Relaxed structures: InGa3AlAs5

The Ga and In atoms of InGa3AlAs5 were arranged in different patterns on the sites that they share. All patterns used one cell of 20 atoms with 8 of these sites, and the atoms and the lattice relaxed.

InGa3AlAs5 (Imm2), Imm2 order with 40% unlike pairs, relaxed in PBEsol (VASP):
{"group": "Imm2", "cell": {"a": 4.063, "b": 4.063, "c": 28.818}, "sites": [["Al", "2a", 0, 0, 0.7985], ["As", "2b", 0, 0.5, 0.1529], ["As", "2b", 0, 0.5, 0.347], ["As", "2b", 0, 0.5, 0.5564], ["As", "2b", 0, 0.5, 0.75], ["As", "2b", 0, 0.5, 0.9438], ["Ga", "2a", 0, 0, 0.2013], ["Ga", "2a", 0, 0, 0.3957], ["Ga", "2a", 0, 0, 0.6044], ["In", "2a", 0, 0, 0.0001]]}

InGa3AlAs5 (C2), C2 order with 40% unlike pairs, relaxed in PBEsol (VASP) (doubtful):
{"group": "C2", "cell": {"a": 5.752, "b": 28.701, "c": 5.76, "beta": 90.02}, "sites": [["Al", "2a", 0, 0.2021, 0], ["Al", "2b", 0, 0.7032, 0.5], ["As", "4c", 0.2365, 0.6544, 0.2409], ["As", "4c", 0.2373, 0.9457, 0.7582], ["As", "4c", 0.2477, 0.2514, 0.2508], ["As", "4c", 0.2478, 0.3487, 0.7492], ["As", "4c", 0.2496, 0.0499, 0.2263], ["Ga", "2a", 0, 0.3979, 0], ["Ga", "2a", 0, 0.602, 0], ["Ga", "2a", 0, 0.8001, 0], ["Ga", "2a", 0, 0.9976, 0], ["Ga", "2b", 0, 0.3001, 0.5], ["Ga", "2b", 0, 0.8968, 0.5], ["In", "2b", 0, 0.1019, 0.5], ["In", "2b", 0, 0.4983, 0.5]]}

InGa3AlAs5 (Imm2), Imm2 order with 20% unlike pairs, relaxed in PBEsol (VASP):
{"group": "Imm2", "cell": {"a": 4.062, "b": 4.065, "c": 28.806}, "sites": [["Al", "2a", 0, 0, 0.8043], ["As", "2b", 0, 0.5, 0.1436], ["As", "2b", 0, 0.5, 0.353], ["As", "2b", 0, 0.5, 0.547], ["As", "2b", 0, 0.5, 0.7564], ["As", "2b", 0, 0.5, 0.9501], ["Ga", "2a", 0, 0, 0.4016], ["Ga", "2a", 0, 0, 0.5955], ["Ga", "2a", 0, 0, 0.9985], ["In", "2a", 0, 0, 0.1999]]}
